Li6Ti2VF18 (P-3)

The starting structure is that of Na2TiF6 (P-3m1), with the Ti on one of its sites replaced by V, and Na replaced by Li.

Method
VASP relaxed the atoms and the lattice in PBE+U, with PBE PAW potentials (Li_sv, F, Ti_pv, V_pv), a 520 eV cutoff, Gaussian smearing of 0.05 eV, U = 3.25 eV on V d and 3×3×5 k-points along the computed cell's own vectors. r2SCAN was run once at that geometry, with no U, from the same starting spins. The spins are collinear and spin–orbit coupling is left out, so no moment has an orbital part. An atom's moment is the part within a sphere round it, so the atoms' moments needn't add up to the cell's. In a test, such moments on V to Ni lay typically 0.2 to 0.4 μB from measured ordered moments.

Computing times, on virtual CPUs of a shared server
Method | k-points | Work | Runs | Total CPU time
PBE+U (VASP) | 3×3×5 | 1 cell of 27 atoms, relaxed | 9 | 11 h
r2SCAN (VASP) | 3×3×5 | 1 cell of 27 atoms, fixed geometry | 1 | 3 h
A total includes any relaxation, mostly from another method's geometry, and further runs for band edges, spin states, other properties or references, whose cells and meshes can differ.

To within 0.02 Å, the relaxed crystal has the higher symmetry P-3m1. In a test of crystals so near a higher symmetry, about one in twenty had stopped over 1 meV per atom short of its minimum. The PBE+U formation energy is against the pure elements, each relaxed by the same method but with no U on V. It includes the fitted corrections of Wang et al. (2021) that the Materials Project uses: −0.462 eV for each F and −1.700 eV for each V. In a test on known compounds, such values lay typically 0.05 eV per atom from measured enthalpies, and over 0.18 in one case of ten. It doesn't show whether the crystal is stable against other compounds.

Structure
The crystal is trigonal (P-3). Its 27-atom cell in fractional coordinates:
a, b, c = 8.741, 8.741, 4.541 Å; α, β, γ = 90°, 90°, 120°
Li 0.3443 0.3435 0.9996
Li 0.999 0.6548 0.9996
Li 0.6557 0.0001 0.9996
Li 0.655 0.6555 0.9974
Li 0.0003 0.3441 0.9974
Li 0.3437 0.9988 0.9974
F 0.5634 0.4357 0.7552
F 0.5634 0.1269 0.7552
F 0.8722 0.4357 0.7552
F 0.1271 0.5632 0.2418
F 0.436 0.872 0.2418
F 0.4359 0.5632 0.2418
F 0.7684 0.2307 0.2704
F 0.7685 0.537 0.2704
F 0.4621 0.2307 0.2704
F 0.1066 0.8923 0.2097
F 0.1068 0.2135 0.2097
F 0.7856 0.8925 0.2097
F 0.2137 0.1064 0.7873
F 0.8925 0.7854 0.7873
F 0.8928 0.1066 0.7873
F 0.2309 0.7683 0.7267
F 0.2309 0.4619 0.7267
F 0.5372 0.7682 0.7267
Ti 0.6663 0.3328 0.5074
Ti 0.333 0.6661 0.4896
V 0.9997 0.9995 0.9985

Spin moments in μB, in the same order of atoms:
PBE+U: 0.00 0.00 0.00 0.00 0.00 0.00 0.00 0.00 0.00 0.00 0.00 0.00 0.00 0.00 0.00 0.00 0.00 0.00 0.00 0.00 0.00 0.00 0.00 0.00 0.00 0.00 0.99
r2SCAN: 0.00 0.00 0.00 0.00 0.00 0.00 0.00 0.00 0.00 0.00 0.00 0.00 0.00 0.00 0.00 −0.01 0.00 0.01 0.01 0.00 −0.01 0.00 0.00 0.00 0.00 0.00 0.96

Results
Property | Method and value
Net spin moment of the 27-atom cell | PBE+U gives 1.00 μB, r2SCAN gives 1.00 μB
Formation energy | PBE+U gives −3.399 eV/atom
Volume | PBE+U gives 11.13 Å³ per atom

In PBE+U the state given has parallel spins, and a gap at the computed k-points. Its spins started with sizes of 0.6 μB on Ti and 3 μB on V. The crystal was relaxed from a start with parallel spins. No other order was tried, so the true one is left open. While the symmetry was kept, the lowest of these states had partly filled d levels and no gap. So it was relaxed again with no symmetry, which lets the d orbitals fill otherwise. That lowered it by 22 meV per atom, and gave the structure and values here. The orders weren't compared again. Any distortions of under 0.02 Å were then averaged out. The crystal started in the space group P-3m1 and ended in P-3. That change may belong to this one state at 0 K, and need not be seen in a sample.